Relaxed structures: Li2AgAlN2

One point defect at a time was put into Li2AgAlN2: Ag vacancy; Al interstitial; H interstitial. The perfect cell has 24 atoms. Its lattice was held, and the atoms relaxed.

A neutral Ag vacancy in Li2AgAlN2 (Pmn21), 24-atom cell, spin-polarized, relaxed in PBE (VASP):
23
Lattice="-3.2179 0 -4.8426 3.2179 0 -4.8426 0 -8.2692 0" pbc="T T T"
Al 0 -3.356 -9.482
N 0 -1.727 -8.546
N 0 -4.858 -8.188
Li -1.51 -1.413 -7.404
Li 1.51 -1.413 -7.404
Al -1.638 -5.01 -7.065
Al 1.638 -5.01 -7.065
Li 0 -3.127 -7.041
Li 0 -7.204 -6.938
N -1.661 -6.644 -6.129
N 1.661 -6.644 -6.129
N -1.578 -3.554 -5.753
N 1.578 -3.554 -5.753
Ag -1.637 -0.245 -4.858
Ag 1.637 -0.245 -4.858
Li -1.244 -5.424 -4.642
Li 1.244 -5.424 -4.642
Al 0 -3.157 -4.622
N 0 -1.545 -3.633
N 0 -4.625 -3.293
Ag 0 -7.778 -2.512
Li 0 -2.966 -2.152
Li 0 -6.408 -0.121

A neutral Al interstitial in Li2AgAlN2 (Pmn21), 24-atom cell, relaxed in PBE (VASP):
25
Lattice="-3.2179 0 -4.8426 3.2179 0 -4.8426 0 -8.2692 0" pbc="T T T"
Al 0.078 -3.455 -9.42
N 0.34 -2.15 -8.192
N 0.064 -4.961 -8.134
Al -0.017 -6.676 -7.21
Al -1.687 -4.798 -6.939
Li 0.177 -3.347 -6.877
N 1.575 -6.515 -6.165
Ag 0.345 -0.891 -6.208
N -1.394 -6.355 -6.019
N 1.727 -3.618 -5.639
N -1.477 -3.466 -5.644
Li 0.301 -7.148 -4.814
Li -1.696 -1.635 -4.821
Al 0.182 -3.181 -4.577
Li 1.529 -5.297 -4.533
Li -1.288 -5.226 -4.529
Ag 2.35 -0.319 -4.062
N 0.183 -1.419 -3.982
Ag -1.438 -8.052 -3.439
N 0.11 -4.56 -3.274
Li 1.592 -2.149 -2.576
Li -0.98 -2.204 -2.381
Al -1.341 -4.917 -2.148
Ag 0.685 0 -1.735
Li 0.081 -6.522 -0.267

A neutral H interstitial in Li2AgAlN2 (Pmn21), 24-atom cell, relaxed in PBE (VASP):
25
Lattice="-3.2179 0 -4.8426 3.2179 0 -4.8426 0 -8.2692 0" pbc="T T T"
Al -0.059 -3.066 -9.575
N 0.01 -1.63 -8.423
N -0.075 -4.64 -8.343
Ag 0.47 -7.959 -7.395
Al 1.528 -4.981 -7.21
Li -0.027 -3.05 -7.105
H -0.933 -6.816 -6.426
N -1.802 -6.335 -6.163
N 1.395 -6.447 -6.104
N -1.658 -3.373 -5.899
N 1.569 -3.408 -5.9
Ag -1.499 -0.568 -4.946
Ag 1.612 -0.461 -4.868
Li -0.077 -6.605 -4.799
Li 1.56 -5.055 -4.784
Li -1.718 -5 -4.761
Al -0.039 -3.117 -4.735
N 0.038 -1.697 -3.568
N -0.084 -4.679 -3.505
Li -1.566 -1.731 -2.513
Li 1.638 -1.588 -2.51
Ag 0.11 -7.934 -2.417
Al 1.533 -4.853 -2.411
Li -0.027 -3.079 -2.261
Li -0.099 -6.695 -0.196
